Relaxed structures: InSb3Se6

One point defect at a time was put into InSb3Se6: Se vacancy (site 5 of 6); Se vacancy (site 6 of 6). The perfect cell has 30 atoms. Its lattice was held, and the atoms relaxed.

InSb3Se6 (Cm), relaxed in PBE+D3(BJ) (VASP):
{"group": "Cm", "cell": {"a": 6.961, "b": 4.019, "c": 18.682, "beta": 97.13}, "sites": [["In", "2a", 0.2995, 0.5, 0.3997], ["Sb", "2a", 0.1983, 0, 0.597], ["Sb", "2a", 0.2006, 0.5, 0.1007], ["Sb", "2a", 0.3008, 0, 0.8998], ["Se", "2a", 0.0002, 0, 0.9993], ["Se", "2a", 0.106, 0.5, 0.815], ["Se", "2a", 0.1087, 0, 0.3273], ["Se", "2a", 0.3926, 0.5, 0.6805], ["Se", "2a", 0.395, 0, 0.1846], ["Se", "2a", 0.4982, 0, 0.496]]}

A neutral Se vacancy (site 5 of 6) in InSb3Se6 (Cm), 30-atom cell, relaxed in PBE+D3(BJ) (VASP):
29
Lattice="6.028 -3.4803 0 6.028 3.4803 0 -2.0093 1.1601 18.5378" pbc="T T T"
Se 0.014 0.012 0.042
Se 4.015 -0.019 0.042
Se 8.021 0.009 0.048
Sb 10.046 1.012 1.93
Sb 2.138 1.235 1.93
Sb 5.916 1.225 1.924
Se 6.031 -1.16 3.337
Se 8.039 2.317 3.337
Se 4.018 0.022 6.023
Se 8.05 -0.007 6.029
Se 6.009 3.47 6.023
In 4.018 -2.306 7.367
In 1.997 1.154 7.367
In 6.034 1.157 7.371
Se 2.01 -1.156 9.162
Se 6.025 -1.163 9.162
Se 4.023 2.318 9.187
Sb 4.017 0.009 11.044
Sb 8.044 -0.004 11.032
Sb 6.019 3.477 11.044
Se 2.014 1.171 12.595
Se 6.03 1.159 12.594
Se 10.04 1.151 12.595
Se 6.008 -1.172 15.158
Se 2.01 -1.137 15.158
Se 4.034 2.312 15.156
Sb 0 0.001 16.68
Sb 4.018 -0.001 16.68
Sb 8.043 -0.003 16.822

A neutral Se vacancy (site 6 of 6) in InSb3Se6 (Cm), 30-atom cell, relaxed in PBE+D3(BJ) (VASP):
29
Lattice="6.028 -3.4803 0 6.028 3.4803 0 -2.0093 1.1601 18.5378" pbc="T T T"
Sb 4.023 -2.322 1.865
Sb 2.008 1.165 1.865
Sb 6.023 1.159 1.865
Se 2.008 -1.16 3.392
Se 6.026 -1.158 3.436
Se 4.016 2.321 3.436
Se 0.122 -0.07 6.13
Se 3.893 -0.073 6.131
Se 8.038 0.145 6.131
In 4.172 -2.409 7.442
In 5.873 1.072 7.437
In 2.008 1.339 7.437
Se 6.028 -1.159 9.178
Se 4.018 2.319 9.178
Sb 0.312 -0.18 11.02
Sb 3.726 -0.172 11.039
Sb 8.039 0.34 11.039
Se 4.039 -2.332 12.581
Se 6.002 1.149 12.577
Se 2.006 1.188 12.577
Se 2.013 -1.162 15.105
Se 6.029 -1.157 15.102
Se 4.017 2.318 15.102
Sb 0.009 -0.005 16.681
Sb 4.011 -0.006 16.673
Sb 8.038 0.009 16.673
Se -2.005 1.158 18.528
Se 2.003 1.158 18.529
Se 6.027 1.166 18.529
